Relaxed structures: PdNi2Al3

Films of PdNi2Al3 were cut with (110) or (101) faces. Each has the bulk's composition, and bare surfaces. Indices refer to the conventional cell of the ordered crystal (P4/mmm). The in-plane lattice was held at the bulk's, and all atoms relaxed.

PdNi2Al3 (P4/mmm), relaxed in r2SCAN+rVV10:
{"group": "P4/mmm", "cell": {"a": 2.904, "c": 8.885}, "sites": [["Al", "1d", 0.5, 0.5, 0.5], ["Al", "2h", 0.5, 0.5, 0.1847], ["Ni", "2g", 0, 0, 0.3414], ["Pd", "1a", 0, 0, 0]]}

The (110) surface of PdNi2Al3 (P4/mmm), 8.2 Å film, relaxed in r2SCAN+rVV10:
24
Lattice="8.8855 0 0 0 4.1067 0 0 0 19.1685" pbc="T T F"
Al 1.634 0 6.423
Al 7.251 0 6.423
Al 4.443 0 6.492
Pd 0 2.053 6.512
Ni 3.029 2.053 6.648
Ni 5.857 2.053 6.648
Al 1.595 2.053 8.516
Al 7.291 2.053 8.516
Pd 0 0 8.583
Ni 2.995 0 8.607
Ni 5.89 0 8.607
Al 4.443 2.053 8.568
Al 4.443 0 10.6
Pd 0 2.053 10.585
Ni 2.995 2.053 10.561
Ni 5.89 2.053 10.561
Al 1.595 0 10.652
Al 7.291 0 10.652
Ni 3.029 0 12.52
Ni 5.857 0 12.52
Pd 0 0 12.656
Al 1.634 2.053 12.745
Al 4.443 2.053 12.677
Al 7.251 2.053 12.745

The (101) surface of PdNi2Al3 (P4/mmm), 11.1 Å film, relaxed in r2SCAN+rVV10:
24
Lattice="9.348 0 0 0 2.9039 0 0 0 23.1767" pbc="T T F"
Al 1.031 1.452 6.613
Ni 5.645 0 6.706
Pd 8.469 0 7.408
Al 3.849 1.452 7.405
Ni 2.022 0 8.322
Al 6.492 1.452 8.341
Ni 4.654 0 9.327
Al 0.201 1.452 9.295
Pd 7.57 0 10.221
Al 2.859 1.452 10.196
Ni 1.067 0 11.139
Al 5.534 1.452 11.082
Ni 3.76 0 12.038
Al 8.64 1.452 12.094
Pd 6.604 0 12.956
Al 1.968 1.452 12.98
Ni 0.173 0 13.849
Al 4.625 1.452 13.882
Al 7.683 1.452 14.835
Ni 2.805 0 14.855
Pd 5.705 0 15.769
Al 0.977 1.452 15.771
Ni 8.529 0 16.471
Al 3.796 1.452 16.564
